Relaxed structures from a DFT study of interstitial Ar in AlN (P63mc)

They can include metastable forms and reference structures, such as a clean host or a free molecule. Learned potentials proposed many of the starting structures, and made any amorphous part.

A periodic cell (Al32ArN32, charge +2), relaxed in DD-RSH-CAM:
65
Lattice="7.7677 2.6908 -4.9791 -1.5535 8.0724 -4.9791 7.7677 2.6908 4.9791" pbc="T T T"
N 4.721 9.9 -8.063
N 7.714 9.851 -8.102
Al 6.188 8.956 -7.455
Al 3.156 7.168 -5.978
N 4.755 6.232 -5.746
N 3.133 9.014 -5.741
N 7.819 6.272 -5.58
N 6.232 8.943 -5.554
N 9.374 8.983 -5.511
N 10.932 11.775 -5.343
Al 7.815 4.48 -4.979
Al 6.243 7.135 -5.003
Al 9.383 7.101 -4.987
Al 4.661 9.841 -4.994
Al 7.735 9.912 -4.981
Al 11.013 9.92 -4.935
Al 12.534 12.617 -4.942
Ar 3.484 7.336 -3.731
N 1.545 4.419 -3.13
N 10.907 4.444 -3.079
N 4.685 4.487 -3.071
N 7.806 4.473 -3.086
N 9.339 7.134 -3.123
N 12.466 7.082 -3.083
N 7.738 9.852 -3.114
N 14.082 9.877 -3.078
N 6.194 7.112 -3.045
N 4.61 9.794 -3.035
N 10.909 9.859 -2.965
Al 9.231 8.897 -2.603
Al 12.597 8.868 -2.639
Al 10.885 11.81 -2.638
Al 3.12 3.607 -2.488
Al 6.271 3.581 -2.488
Al 9.344 3.565 -2.503
Al 1.245 6.081 -2.509
Al 7.799 6.246 -2.504
Al 10.893 6.261 -2.501
Al 6.201 8.928 -2.487
Al 4.839 6.097 -2.202
Al 3.041 9.127 -2.196
N 2.568 6.855 -1.677
N 9.332 8.951 -0.705
N 1.592 0.888 -0.599
N 3.157 3.576 -0.598
N 6.263 3.559 -0.593
N 9.357 3.589 -0.61
N 7.832 6.261 -0.616
N 10.914 6.288 -0.61
N 14.037 6.295 -0.589
N 6.252 8.959 -0.602
N 4.816 6.231 -0.369
Al 9.366 7.171 -0.059
Al 7.8 9.864 -0.054
Al 3.156 1.763 -0.038
Al 4.721 4.397 0.047
Al 7.797 4.476 -0.012
Al 10.847 4.536 0.046
Al 6.352 7.195 0.036
Al 12.472 7.184 -0.038
N 7.772 4.436 1.885
N 10.831 4.524 1.897
Al 6.252 3.534 2.502
Al 9.326 3.575 2.489
Al 7.795 6.199 2.484

A periodic cell (Al32ArN32, charge +1, net moment 1 μB), relaxed in DD-RSH-CAM:
65
Lattice="7.7677 2.6908 -4.9791 -1.5535 8.0724 -4.9791 7.7677 2.6908 4.9791" pbc="T T T"
N 7.746 9.848 -8.038
Al 3.03 8.933 -7.194
Al 6.342 8.918 -7.191
N 4.686 9.864 -6.981
N 10.836 11.649 -5.805
N 4.684 6.292 -5.567
N 7.807 6.274 -5.566
N 9.371 8.981 -5.564
N 3.038 8.937 -5.304
N 6.327 8.932 -5.303
Al 7.746 4.468 -5.021
Al 9.338 7.194 -4.975
Al 10.907 9.937 -5.017
Al 3.116 7.104 -4.94
Al 6.254 7.1 -4.94
Al 4.681 9.881 -4.936
Al 7.878 9.91 -4.939
Ar 12.489 12.612 -4.026
N 7.726 4.441 -3.064
N 1.592 4.491 -3.079
N 4.73 4.451 -3.064
N 10.791 4.535 -3.087
N 3.118 7.095 -3.089
N 6.245 7.089 -3.089
N 9.328 7.199 -3.078
N 12.359 7.264 -3.089
N 7.878 9.923 -3.087
N 14.012 9.933 -3.062
N 10.916 9.959 -3.066
N 4.679 9.884 -3.011
Al 2.973 8.899 -2.71
Al 6.393 8.89 -2.709
Al 0.049 3.622 -2.48
Al 3.145 3.593 -2.499
Al 9.297 3.583 -2.482
Al 1.571 6.26 -2.478
Al 4.683 6.266 -2.48
Al 7.806 6.258 -2.486
Al 10.869 6.307 -2.465
Al 9.379 8.987 -2.486
Al 12.445 9.032 -2.482
Al 6.225 3.708 -2.204
Al 4.686 9.879 -1.138
N 13.997 6.37 -0.843
N 6.307 8.943 -0.83
N 1.546 0.895 -0.586
N 3.123 3.605 -0.6
N 9.346 3.601 -0.588
N 4.682 6.325 -0.588
N 7.805 6.304 -0.595
N 10.909 6.287 -0.572
N 9.344 8.964 -0.593
N 6.232 3.705 -0.318
Al 3.033 1.84 0.037
Al 10.935 4.484 -0.036
Al 4.605 4.567 0.037
Al 7.861 4.557 0.038
Al 6.248 7.225 -0.042
Al 9.354 7.183 0.004
Al 12.484 7.166 -0.04
Al 7.768 9.85 -0.041
N 10.962 4.483 1.915
N 7.871 4.555 1.887
Al 6.229 3.785 2.257
Al 9.368 3.616 2.5

A periodic cell (Al32ArN32), relaxed in DD-RSH-CAM:
65
Lattice="7.7677 2.6908 -4.9791 -1.5535 8.0724 -4.9791 7.7677 2.6908 4.9791" pbc="T T T"
N 7.743 9.843 -8.037
Al 3.091 8.974 -7.164
Al 6.285 8.955 -7.164
N 4.692 9.876 -6.867
N 10.819 11.644 -5.85
N 4.684 6.293 -5.565
N 7.816 6.259 -5.561
N 9.387 8.98 -5.56
N 2.98 8.907 -5.251
N 6.387 8.897 -5.252
Al 7.734 4.454 -5.021
Al 9.337 7.194 -4.971
Al 4.682 9.88 -5.034
Al 10.91 9.953 -5.02
Al 3.107 7.095 -4.934
Al 6.265 7.088 -4.936
Al 7.893 9.907 -4.935
Ar 12.47 12.572 -4.078
N 4.736 4.443 -3.06
N 7.718 4.436 -3.06
N 1.593 4.491 -3.072
N 10.771 4.549 -3.083
N 3.122 7.076 -3.086
N 6.242 7.073 -3.086
N 9.321 7.204 -3.075
N 12.344 7.275 -3.083
N 7.895 9.935 -3.085
N 14.014 9.941 -3.058
N 10.917 9.975 -3.06
N 4.679 9.883 -3.043
Al 2.974 8.902 -2.77
Al 6.392 8.895 -2.765
Al 0.045 3.627 -2.473
Al 3.152 3.589 -2.498
Al 9.289 3.578 -2.481
Al 1.566 6.263 -2.473
Al 4.686 6.253 -2.476
Al 7.799 6.25 -2.482
Al 10.863 6.313 -2.461
Al 9.386 8.998 -2.482
Al 12.445 9.044 -2.481
Al 6.226 3.641 -2.183
Al 4.687 9.88 -1.162
N 13.992 6.38 -0.874
N 6.321 8.935 -0.871
N 1.532 0.889 -0.584
N 3.123 3.607 -0.597
N 9.345 3.601 -0.586
N 4.681 6.342 -0.585
N 7.815 6.311 -0.592
N 10.908 6.288 -0.566
N 9.341 8.953 -0.591
N 6.229 3.769 -0.27
Al 3.014 1.836 0.043
Al 10.942 4.479 -0.04
Al 4.601 4.586 0.043
Al 7.863 4.567 0.044
Al 6.254 7.235 -0.046
Al 9.356 7.183 0.011
Al 12.491 7.162 -0.041
Al 7.76 9.843 -0.046
N 10.973 4.482 1.918
N 7.886 4.564 1.893
Al 6.229 3.779 2.206
Al 9.38 3.621 2.503

A periodic cell (Al32ArN32, charge -2), relaxed in DD-RSH-CAM:
65
Lattice="7.7677 2.6908 -4.9791 -1.5535 8.0724 -4.9791 7.7677 2.6908 4.9791" pbc="T T T"
Ar 6.222 10.758 -9.167
N 4.43 9.728 -8.104
Al 6.21 9.192 -7.328
N 4.676 6.274 -5.556
N 7.777 6.379 -5.637
N 10.792 11.602 -5.638
N 3.096 8.951 -5.513
N 9.337 8.96 -5.538
N 6.201 8.935 -5.436
Al 7.769 4.65 -5.065
Al 12.286 12.474 -5.065
Al 3.146 7.156 -4.953
Al 6.214 7.164 -4.956
Al 9.326 7.183 -4.964
Al 4.651 9.878 -4.952
Al 7.759 9.871 -4.966
Al 10.871 9.859 -4.964
Al 4.667 4.481 -4.944
N 1.628 4.436 -3.072
N 7.772 4.754 -3.124
N 0.255 7.031 -3.132
N 3.188 7.136 -3.071
N 6.209 7.189 -3.082
N 9.329 7.203 -3.077
N 12.366 7.212 -3.072
N 10.855 9.846 -3.077
N 4.613 9.875 -3.063
N 7.77 9.866 -3.068
N 4.725 4.448 -3.035
N 10.809 4.465 -3.047
N 13.967 9.935 -3.047
Al 3.173 3.553 -2.467
Al -0.004 3.655 -2.533
Al 1.674 6.21 -2.457
Al 4.724 6.24 -2.467
Al 10.85 6.258 -2.475
Al 3.047 8.94 -2.533
Al 6.187 8.966 -2.54
Al 9.336 8.961 -2.52
Al 12.434 9.002 -2.475
Al 7.767 6.388 -2.44
Al 10.78 11.607 -2.44
Al 6.402 3.48 -2.349
Al 9.127 3.48 -2.349
N 1.639 0.945 -0.701
N 13.895 6.329 -0.695
N 6.216 8.872 -0.701
N 3.103 3.588 -0.566
N 4.659 6.283 -0.566
N 10.886 6.268 -0.577
N 9.424 8.91 -0.646
N 6.157 3.621 -0.455
N 9.344 3.616 -0.457
N 7.778 6.298 -0.534
Al 7.921 9.779 -0.082
Al 3.091 1.794 0.043
Al 4.618 4.509 0.036
Al 7.754 4.487 0.027
Al 10.885 4.491 0.023
Al 6.207 7.19 0.042
Al 9.358 7.152 0.026
N 7.737 4.523 1.916
N 10.861 4.483 1.898
Al 6.159 3.62 2.442
Al 9.311 3.614 2.439

A periodic cell (Al32ArN32, charge -1, net moment 1 μB), relaxed in DD-RSH-CAM:
65
Lattice="7.7677 2.6908 -4.9791 -1.5535 8.0724 -4.9791 7.7677 2.6908 4.9791" pbc="T T T"
Ar 6.219 10.761 -9.12
N 7.977 9.746 -8.036
N 4.465 9.755 -8.032
Al 6.212 9.049 -7.368
N 4.674 6.28 -5.56
N 7.776 6.37 -5.623
N 10.8 11.608 -5.623
N 3.092 8.95 -5.512
N 6.206 8.959 -5.485
N 9.345 8.956 -5.528
Al 7.764 4.64 -5.057
Al 12.292 12.484 -5.057
Al 4.656 4.488 -4.962
Al 3.14 7.158 -4.953
Al 6.213 7.178 -4.963
Al 9.333 7.18 -4.96
Al 4.647 9.872 -4.963
Al 7.773 9.864 -4.969
Al 10.877 9.854 -4.96
N 1.612 4.447 -3.07
N 4.697 4.464 -3.051
N 10.832 4.475 -3.056
N 7.767 4.711 -3.053
N 3.169 7.144 -3.071
N 6.211 7.192 -3.089
N 9.329 7.196 -3.074
N 12.383 7.202 -3.082
N 10.861 9.85 -3.074
N 4.626 9.875 -3.072
N 7.77 9.865 -3.073
N 13.97 9.909 -3.056
Al 3.149 3.556 -2.474
Al 4.71 6.259 -2.474
Al 10.86 6.271 -2.478
Al 3.07 8.944 -2.527
Al 6.194 8.969 -2.53
Al 9.335 8.962 -2.516
Al 12.428 8.987 -2.478
Al 6.281 3.55 -2.389
Al 9.252 3.55 -2.389
Al 1.665 6.215 -2.441
Al 7.767 6.386 -2.433
Al 10.781 11.608 -2.433
N 1.63 0.943 -0.683
N 13.9 6.326 -0.68
N 6.213 8.881 -0.683
N 3.109 3.587 -0.574
N 4.663 6.278 -0.574
N 10.88 6.266 -0.581
N 9.409 8.919 -0.631
N 6.179 3.608 -0.504
N 9.327 3.6 -0.506
N 7.777 6.302 -0.533
Al 7.907 9.787 -0.074
Al 3.099 1.798 0.028
Al 4.632 4.502 0.024
Al 7.756 4.494 0.016
Al 10.873 4.485 0.016
Al 6.207 7.181 0.028
Al 9.353 7.156 0.026
N 7.743 4.512 1.907
N 10.859 4.48 1.891
Al 9.311 3.606 2.45
Al 6.171 3.613 2.45
Al 7.771 6.324 2.452

A periodic cell (Al32ArN32, charge +2), relaxed in r2SCAN:
65
Lattice="7.7677 2.6908 -4.9791 -1.5535 8.0724 -4.9791 7.7677 2.6908 4.9791" pbc="T T T"
N 4.724 9.899 -8.06
N 7.714 9.857 -8.106
Al 6.192 8.958 -7.45
Al 3.158 7.171 -5.973
N 4.753 6.23 -5.744
N 3.135 9.018 -5.74
N 7.821 6.274 -5.578
N 6.231 8.942 -5.55
N 9.366 8.98 -5.504
N 10.933 11.775 -5.334
Al 7.815 4.483 -4.98
Al 6.242 7.132 -5.003
Al 9.385 7.102 -4.988
Al 4.661 9.841 -4.989
Al 7.734 9.911 -4.98
Al 11.018 9.92 -4.933
Al 12.539 12.617 -4.941
Ar 3.464 7.334 -3.732
N 1.55 4.414 -3.136
N 10.907 4.443 -3.086
N 4.683 4.49 -3.075
N 7.803 4.473 -3.089
N 6.194 7.112 -3.052
N 9.336 7.137 -3.124
N 12.463 7.076 -3.079
N 7.733 9.85 -3.112
N 14.087 9.882 -3.076
N 4.604 9.791 -3.037
N 10.912 9.858 -2.966
Al 9.233 8.901 -2.602
Al 12.599 8.867 -2.644
Al 10.884 11.809 -2.643
Al 3.122 3.604 -2.488
Al 6.268 3.582 -2.488
Al 9.343 3.568 -2.506
Al 1.242 6.078 -2.515
Al 7.798 6.245 -2.503
Al 10.887 6.258 -2.501
Al 6.197 8.927 -2.488
Al 4.834 6.104 -2.202
Al 3.038 9.119 -2.193
N 2.573 6.858 -1.679
N 9.334 8.952 -0.699
N 1.591 0.89 -0.597
N 3.162 3.577 -0.6
N 6.262 3.557 -0.594
N 9.36 3.588 -0.613
N 7.831 6.259 -0.616
N 10.917 6.29 -0.611
N 14.037 6.295 -0.59
N 6.253 8.96 -0.604
N 4.819 6.232 -0.361
Al 9.366 7.171 -0.062
Al 7.803 9.866 -0.054
Al 3.157 1.763 -0.039
Al 4.723 4.398 0.049
Al 7.798 4.473 -0.015
Al 10.848 4.536 0.042
Al 6.356 7.198 0.035
Al 12.474 7.185 -0.035
N 7.774 4.435 1.881
N 10.826 4.522 1.895
Al 6.253 3.532 2.501
Al 9.326 3.572 2.492
Al 7.796 6.198 2.486

A periodic cell (Al32ArN32, charge +1, atomic moments summing to 0.8 μB), relaxed in r2SCAN:
65
Lattice="7.7677 2.6908 -4.9791 -1.5535 8.0724 -4.9791 7.7677 2.6908 4.9791" pbc="T T T"
N 4.767 9.937 -8.068
N 7.861 9.863 -8.045
Al 6.267 9 -7.458
Al 3.132 7.19 -6.123
N 4.755 6.252 -5.812
N 3.122 9.065 -5.827
N 7.788 6.272 -5.574
N 6.204 8.965 -5.564
N 9.244 8.933 -5.294
N 10.892 11.784 -5.286
Al 4.695 4.536 -5.018
Al 7.801 4.492 -4.975
Al 6.213 7.158 -5.018
Al 4.637 9.85 -5.019
Al 9.329 7.099 -4.94
Al 7.688 9.915 -4.941
Al 10.894 9.88 -4.949
Al 12.525 12.631 -4.941
Ar 3.169 7.241 -4.033
N 10.949 4.447 -3.065
N 7.808 4.489 -3.079
N 1.595 4.582 -3.068
N 4.691 4.555 -3.064
N 9.334 7.092 -3.087
N 12.458 7.086 -3.087
N 6.189 7.153 -3.061
N 4.615 9.82 -3.066
N 7.681 9.918 -3.084
N 14.094 9.925 -3.085
N 10.893 9.884 -3.022
Al 9.187 8.899 -2.717
Al 12.605 8.892 -2.716
Al 10.89 11.857 -2.731
Al 0.061 3.606 -2.487
Al 6.262 3.624 -2.481
Al 9.363 3.592 -2.501
Al 3.125 3.655 -2.484
Al 7.782 6.259 -2.479
Al 10.896 6.259 -2.479
Al 6.186 8.961 -2.483
Al 1.485 6.247 -2.211
Al 4.779 6.232 -2.209
Al 3.118 9.079 -2.199
N 3.133 7.174 -1.987
N 9.281 8.957 -0.829
N 1.588 0.905 -0.57
N 3.13 3.599 -0.59
N 6.255 3.582 -0.588
N 9.336 3.606 -0.602
N 7.82 6.29 -0.586
N 10.897 6.327 -0.587
N 14.019 6.306 -0.596
N 6.241 8.984 -0.59
N 4.781 6.237 -0.314
Al 3.164 1.784 -0.037
Al 4.7 4.404 0.039
Al 7.785 4.504 0.005
Al 10.815 4.569 0.038
Al 6.328 7.222 0.04
Al 9.354 7.248 -0.036
Al 7.83 9.864 -0.033
N 7.773 4.509 1.901
N 10.803 4.575 1.893
Al 6.252 3.564 2.492
Al 9.313 3.617 2.516
